MgCdAl2In2S8 (Imm2)

MgCdAl2In2S8 was built from MgCdIn4Se8 (F-43m; itself made from Lu2CdS4 by substitution) by replacing Se by S, then replacing 50% of the In by Al in an ordered pattern.

VASP relaxed the cell in r2SCAN, with PBE PAW potentials (Mg, Al, S, Cd, In_d), a 450 eV cutoff, Gaussian smearing of 0.02 eV. That geometry also served for the hybrid HSE03 (VASP). A copy was also relaxed with PBE (VASP).

Computing times, on virtual CPUs of a shared server
Method | k-points | One run
r2SCAN (VASP) | 4×4×4 | not given
r2SCAN (GPAW) | 4×4×4 | 11 min on 8 CPUs
PBE (VASP) | 4×4×4 | not given
LAK (VASP) | 4×4×4 | not given
HSE03 (VASP) | 2×2×2 | not given
One run is the wall time to compute the 14-atom cell from scratch, at fixed geometry with those k-points, plus any analysis of its bands, orbitals and charges, which differs between methods.

The formation energy's elemental references include the S8 molecule.

Property | Method and value
Band gap (eV) | r2SCAN gives 2.25, HSE03 gives 2.59, PBE gives 1.85
Formation energy (eV/atom) | r2SCAN gives −1.079, PBE gives −0.867
Volume per atom (Å³) | r2SCAN gives 20.98, PBE gives 21.46
Harmonic-mean electron mass (m_e) | r2SCAN gives 0.420, PBE gives 0.547

In r2SCAN the gap is nearly direct; the valence edge is mainly S p; the conduction edge is mainly In s and S p.

At 0 K, the machine-learned potential PET-OMAD-S finds no imaginary vibration at the zone centre. Its r2SCAN energy of mixing from MgCdIn4S8 and MgCdAl4S8 in the F-43m structure is +19 meV/atom.

data_MgCdAl2In2S8
_symmetry_space_group_name_H-M 'Imm2'
_symmetry_Int_Tables_number 44
_cell_length_a 7.367
_cell_length_b 7.517
_cell_length_c 10.608
_cell_angle_alpha 90
_cell_angle_beta 90
_cell_angle_gamma 90
loop_
_atom_site_label
_atom_site_fract_x
_atom_site_fract_y
_atom_site_fract_z
Mg1 0.5 0 0.2494
S1 0 0.2839 0.129
S2 0.2423 0 0.3945
S3 0 0.2214 0.6229
S4 0.2622 0 0.8526
Cd1 0 0 0.0032
Al1 0.2487 0 0.6243
In1 0 0.2493 0.3754